Monoclinic CsNaI2O6 from first principles

CsNaI2O6 was built from CsIO3 (Pmn21) by replacing 50% of the Cs by K in an ordered pattern, then replacing K by Na.

Structure relaxed by HSE06 in the program VASP. Relaxed separately: r2SCAN (VASP) and the machine-learned potential MACE-MPA-0+D3(BJ).

Computing times, on virtual CPUs of a shared Intel Xeon server
Method | k-points | One run
HSE06 (VASP) | 2×3×2 | 5.2 min on 2 CPUs
r2SCAN (VASP) | 4×6×4 | 4.9 min on 1 CPU
LMBJ (VASP) | 4×6×4 | 7.6 min on 1 CPU
DD-RSH-CAM (VASP) | 2×3×2 | 1.9 min on 4 CPUs
MACE-MPA-0+D3(BJ) | n/a | under 1 s on 1 CPU
One run is the wall time to compute the 10-atom cell from scratch, at fixed geometry with those k-points, plus any analysis of its bands, orbitals and charges, which differs between methods. One run of DD-RSH-CAM (VASP) leaves out the run for its permittivity. Semilocal runs correct the energies, forces and stresses of HSE06 (VASP) for a coarse k-mesh, and a single run's time leaves them out.

An atom moved by 0.9 Å as the cell relaxed, so its bonds may not be those that it was built with. Spin-orbit coupling is left out of the properties listed below, though the crystal holds I. The formation energy's elemental references include the I2 molecule. Optical values are for the mean permittivity over polarisations, from direct transitions, broadened by 0.1 eV or more, and lack excitons, local fields and phonons. They have a k-mesh of their own (6×10×6), which can leave them a few per cent off. For HSE06 they come from its own bands, often on a coarser mesh. The onset of absorption is not the band gap. In tests on known crystals, it was typically 23% too low in PBEsol and 8% too low in r2SCAN, but 9% too high with the hybrid HSE06. In tests on transparent crystals, the index at 589 nm was typically 11% too high in PBEsol and 6% too high in r2SCAN, and 3 or 4% off with the hybrid HSE06. The HSE06 k-mesh is coarse, which can put its gap about 0.1 eV off.

The crystal is monoclinic (Pm). Its primitive cell in POSCAR format:
CsNaI2O6
1.0
0 6.5911 0
4.6607 0 0.0614
-0.2184 0 -6.5436
O I Na Cs
6 2 1 1
Direct
0 0.8854 0.5172
0.5 0.0703 0.0261
0.205 0.4498 0.2994
0.2884 0.4644 0.8152
0.795 0.4498 0.2994
0.7116 0.4644 0.8152
0 0.5036 0.4783
0.5 0.4474 0.9889
0 0.297 0.9945
0.5 0.9677 0.4985

Property | Method and value
Band gap (eV) | HSE06 gives 4.34, r2SCAN gives 3.25
Formation energy (eV/atom) | HSE06 gives −0.885, r2SCAN gives −1.039, MACE-MPA-0+D3(BJ) gives −1.212
Volume per atom (Å³) | HSE06 gives 20.09, r2SCAN gives 19.38, MACE-MPA-0+D3(BJ) gives 19.44
Onset of strong absorption (10 per μm), in eV | HSE06 gives 5.04, r2SCAN gives 3.95
Reflectance at 589 nm (%) | HSE06 gives 7.5, r2SCAN gives 10.4

In HSE06 the gap is direct. The hybrid DD-RSH-CAM in the program VASP disagrees on the band gap, giving 6.05 eV.

At 0 K, MACE-MPA-0+D3(BJ) finds it unstable, with imaginary vibration in a supercell of 80 atoms (down to 45i cm⁻¹).